Crystal record: Ta2WSnSe8 (P3m1)

This crystal was modelled from Ta2WMoSe8 (P3m1; itself made from WSe2 by substitution) by replacing Mo by Sn.

Method
Our DFT code relaxed the cell in r2SCAN+rVV10, with our DFT code's soft PAW datasets, plane waves to 500 eV, Gaussian smearing of 0.1 eV. That geometry also served for the hybrid HSE06 (our DFT code) and LDA (Quantum ESPRESSO). A copy was also relaxed with rVV10 (our DFT code).

Computing times, on virtual CPUs of a shared AMD EPYC server
Method | k-points | One run
r2SCAN+rVV10 (our DFT code) | 11×11×1 | 98 s on 1 CPU
rVV10 (our DFT code) | 11×11×1 | 59 s on 1 CPU
LDA (Quantum ESPRESSO) | 11×11×1 | not given
rSCAN (GPAW) | 11×11×1 | not given
v2-sregTM (VASP) | 11×11×1 | not given
HSE06 (our DFT code) | 10×10×1 | 94 s on 6 CPUs
One run is the wall time to compute the 12-atom cell from scratch, at fixed geometry with those k-points, plus any analysis of its bands, orbitals and charges, which differs between methods.

HSE06 tends to make a metal's bands too wide and its moments too large, so a GGA is often nearer to measurement. The density of states is a broadened average over interpolated bands, and can be 20% or more from the value at the Fermi level itself.

Structure
The crystal is trigonal, P3m1 (No. 156), with a = 3.482 Å, c = 25.932 Å. Its sites are Se 1b (1/3, 2/3, 0.4382), 1c (2/3, 1/3, 0.1933), 1b (1/3, 2/3, 0.3110), 1c (2/3, 1/3, 0.0573), 1b (1/3, 2/3, 0.9364), 1c (2/3, 1/3, 0.6893), 1b (1/3, 2/3, 0.8126), 1c (2/3, 1/3, 0.5620); Sn 1b (1/3, 2/3, 0.1254); Ta 1c (2/3, 1/3, 0.3745), 1b (1/3, 2/3, 0.6256); W 1c (2/3, 1/3, 0.8745).

Properties
Property | Method and value
Formation energy (eV/atom) | r2SCAN+rVV10 gives −0.597, rVV10 gives −0.438
Volume per atom (Å³) | r2SCAN+rVV10 gives 22.69, rVV10 gives 23.45
Density of states within 0.4 eV of E_F (states/eV per atom) | r2SCAN+rVV10 gives 0.42, HSE06 gives 0.34, rVV10 gives 0.52, LDA gives 0.48
Highest phonon at Γ (cm⁻¹) | r2SCAN+rVV10 gives 285, rVV10 gives 264

It has no band gap in r2SCAN+rVV10, and the states at the Fermi level are mainly Ta d and Se p. It has none in HSE06 either.

Stability
At 0 K, r2SCAN+rVV10 finds a vibration that is very soft or unstable.